Relaxed structures: IrCo4Ni3

In IrCo4Ni3, every Ir atom was replaced by Cu, Ru or Ag. Each began in the structure of IrCo4Ni3, and the atoms and the lattice relaxed within its symmetry.

IrCo4Ni3 (C2/m), spin-polarized, relaxed in PBEsol (VASP):
{"group": "C2/m", "cell": {"a": 16.323, "b": 2.516, "c": 4.296, "beta": 94.59}, "sites": [["Co", "4i", 0.128, 0, 0.3735], ["Co", "4i", 0.1281, 0.5, 0.88], ["Ir", "2d", 0, 0.5, 0.5], ["Ni", "2a", 0, 0, 0], ["Ni", "4i", 0.2491, 0, 0.7497]]}

CuCo4Ni3 (C2/m), spin-polarized, relaxed in PBEsol (VASP):
{"group": "C2/m", "cell": {"a": 16.23, "b": 2.447, "c": 4.239, "beta": 95.0}, "sites": [["Co", "4i", 0.1255, 0.5, 0.878], ["Co", "4i", 0.1271, 0, 0.3749], ["Cu", "2d", 0, 0.5, 0.5], ["Ni", "2a", 0, 0, 0], ["Ni", "4i", 0.2498, 0.5, 0.2496]]}

RuCo4Ni3 (C2/m), spin-polarized, relaxed in PBEsol (VASP):
{"group": "C2/m", "cell": {"a": 16.317, "b": 2.475, "c": 4.314, "beta": 95.15}, "sites": [["Co", "4i", 0.127, 0.5, 0.8792], ["Co", "4i", 0.1277, 0, 0.3734], ["Ni", "2a", 0, 0, 0], ["Ni", "4i", 0.2488, 0, 0.7498], ["Ru", "2d", 0, 0.5, 0.5]]}

AgCo4Ni3 (C2/m), spin-polarized, relaxed in PBEsol (VASP):
{"group": "C2/m", "cell": {"a": 16.507, "b": 2.52, "c": 4.321, "beta": 94.44}, "sites": [["Ag", "2d", 0, 0.5, 0.5], ["Co", "4i", 0.1279, 0.5, 0.8891], ["Co", "4i", 0.1328, 0, 0.3716], ["Ni", "2a", 0, 0, 0], ["Ni", "4i", 0.2487, 0, 0.751]]}
